Relaxed structures: MoNi3

Biaxial strain was applied to MoNi3 in the (001) plane. Positive strain is tensile. The atoms and the rest of the lattice relaxed, so that the only stress is the imposed one.

MoNi3 (Pmmn), relaxed in HSEsol:
{"group": "Pmmn", "origin": 2, "cell": {"a": 4.174, "b": 4.888, "c": 4.364}, "sites": [["Mo", "2a", 0.25, 0.25, 0.1547], ["Ni", "2b", 0.25, 0.75, 0.1656], ["Ni", "4e", 0.25, 0.5024, 0.6603]]}

MoNi3 (Pmmn), +0.8% biaxial strain in the (001) plane, relaxed in r2SCAN:
{"group": "Pmmn", "origin": 2, "cell": {"a": 4.232, "b": 5.017, "c": 4.39}, "sites": [["Mo", "2a", 0.25, 0.25, 0.1554], ["Ni", "2b", 0.25, 0.75, 0.1668], ["Ni", "4e", 0.25, 0.502, 0.6607]]}

MoNi3 (Pmmn), +0.8% biaxial strain in the (001) plane, relaxed in PBEsol:
{"group": "Pmmn", "origin": 2, "cell": {"a": 4.212, "b": 5.008, "c": 4.377}, "sites": [["Mo", "2a", 0.25, 0.25, 0.1561], ["Ni", "2b", 0.25, 0.75, 0.1666], ["Ni", "4e", 0.25, 0.502, 0.6612]]}

MoNi3 (Pmmn), +0.8% biaxial strain in the (001) plane, relaxed in HSE06:
{"group": "Pmmn", "origin": 2, "cell": {"a": 4.246, "b": 4.969, "c": 4.374}, "sites": [["Mo", "2a", 0.25, 0.25, 0.1552], ["Ni", "2b", 0.25, 0.75, 0.1651], ["Ni", "4e", 0.25, 0.5028, 0.6616]]}

MoNi3 (Pmmn), +0.8% biaxial strain in the (001) plane, relaxed in HSEsol:
{"group": "Pmmn", "origin": 2, "cell": {"a": 4.207, "b": 4.928, "c": 4.335}, "sites": [["Mo", "2a", 0.25, 0.25, 0.1555], ["Ni", "2b", 0.25, 0.75, 0.166], ["Ni", "4e", 0.25, 0.5029, 0.6615]]}

MoNi3 (Pmmn), +1.6% biaxial strain in the (001) plane, relaxed in r2SCAN:
{"group": "Pmmn", "origin": 2, "cell": {"a": 4.265, "b": 5.057, "c": 4.362}, "sites": [["Mo", "2a", 0.25, 0.25, 0.1562], ["Ni", "2b", 0.25, 0.75, 0.1672], ["Ni", "4e", 0.25, 0.5025, 0.6618]]}

MoNi3 (Pmmn), +1.6% biaxial strain in the (001) plane, relaxed in PBEsol:
{"group": "Pmmn", "origin": 2, "cell": {"a": 4.245, "b": 5.048, "c": 4.35}, "sites": [["Mo", "2a", 0.25, 0.25, 0.157], ["Ni", "2b", 0.25, 0.75, 0.1669], ["Ni", "4e", 0.25, 0.5025, 0.6623]]}

MoNi3 (Pmmn), +1.6% biaxial strain in the (001) plane, relaxed in HSE06:
{"group": "Pmmn", "origin": 2, "cell": {"a": 4.279, "b": 5.009, "c": 4.347}, "sites": [["Mo", "2a", 0.25, 0.25, 0.156], ["Ni", "2b", 0.25, 0.75, 0.1654], ["Ni", "4e", 0.25, 0.5032, 0.6625]]}

MoNi3 (Pmmn), +1.6% biaxial strain in the (001) plane, relaxed in HSEsol:
{"group": "Pmmn", "origin": 2, "cell": {"a": 4.241, "b": 4.967, "c": 4.308}, "sites": [["Mo", "2a", 0.25, 0.25, 0.1563], ["Ni", "2b", 0.25, 0.75, 0.1663], ["Ni", "4e", 0.25, 0.5033, 0.6624]]}

MoNi3 (Pmmn), +2.4% biaxial strain in the (001) plane, relaxed in r2SCAN:
{"group": "Pmmn", "origin": 2, "cell": {"a": 4.299, "b": 5.097, "c": 4.335}, "sites": [["Mo", "2a", 0.25, 0.25, 0.1571], ["Ni", "2b", 0.25, 0.75, 0.1675], ["Ni", "4e", 0.25, 0.503, 0.6628]]}

MoNi3 (Pmmn), +2.4% biaxial strain in the (001) plane, relaxed in PBEsol:
{"group": "Pmmn", "origin": 2, "cell": {"a": 4.279, "b": 5.087, "c": 4.323}, "sites": [["Mo", "2a", 0.25, 0.25, 0.1578], ["Ni", "2b", 0.25, 0.75, 0.1672], ["Ni", "4e", 0.25, 0.503, 0.6633]]}

MoNi3 (Pmmn), +2.4% biaxial strain in the (001) plane, relaxed in HSE06:
{"group": "Pmmn", "origin": 2, "cell": {"a": 4.313, "b": 5.048, "c": 4.321}, "sites": [["Mo", "2a", 0.25, 0.25, 0.1567], ["Ni", "2b", 0.25, 0.75, 0.1657], ["Ni", "4e", 0.25, 0.5035, 0.6634]]}

MoNi3 (Pmmn), +2.4% biaxial strain in the (001) plane, relaxed in HSEsol:
{"group": "Pmmn", "origin": 2, "cell": {"a": 4.274, "b": 5.006, "c": 4.283}, "sites": [["Mo", "2a", 0.25, 0.25, 0.157], ["Ni", "2b", 0.25, 0.75, 0.1666], ["Ni", "4e", 0.25, 0.5036, 0.6633]]}

MoNi3 (Pmmn), +2.4% biaxial strain in the (001) plane, other dimensions held, relaxed in r2SCAN:
{"group": "Pmmn", "origin": 2, "cell": {"a": 4.299, "b": 5.097, "c": 4.419}, "sites": [["Mo", "2a", 0.25, 0.25, 0.1555], ["Ni", "2b", 0.25, 0.75, 0.1656], ["Ni", "4e", 0.25, 0.5023, 0.6617]]}

MoNi3 (Pmmn), +2.4% biaxial strain in the (001) plane, other dimensions held, relaxed in PBEsol:
{"group": "Pmmn", "origin": 2, "cell": {"a": 4.279, "b": 5.087, "c": 4.405}, "sites": [["Mo", "2a", 0.25, 0.25, 0.1564], ["Ni", "2b", 0.25, 0.75, 0.1653], ["Ni", "4e", 0.25, 0.5023, 0.6622]]}

MoNi3 (Pmmn), +2.4% biaxial strain in the (001) plane, other dimensions held, relaxed in HSE06:
{"group": "Pmmn", "origin": 2, "cell": {"a": 4.313, "b": 5.048, "c": 4.402}, "sites": [["Mo", "2a", 0.25, 0.25, 0.1551], ["Ni", "2b", 0.25, 0.75, 0.1639], ["Ni", "4e", 0.25, 0.503, 0.6626]]}

MoNi3 (Pmmn), +2.4% biaxial strain in the (001) plane, other dimensions held, relaxed in HSEsol:
{"group": "Pmmn", "origin": 2, "cell": {"a": 4.274, "b": 5.006, "c": 4.364}, "sites": [["Mo", "2a", 0.25, 0.25, 0.1555], ["Ni", "2b", 0.25, 0.75, 0.1648], ["Ni", "4e", 0.25, 0.5032, 0.6625]]}
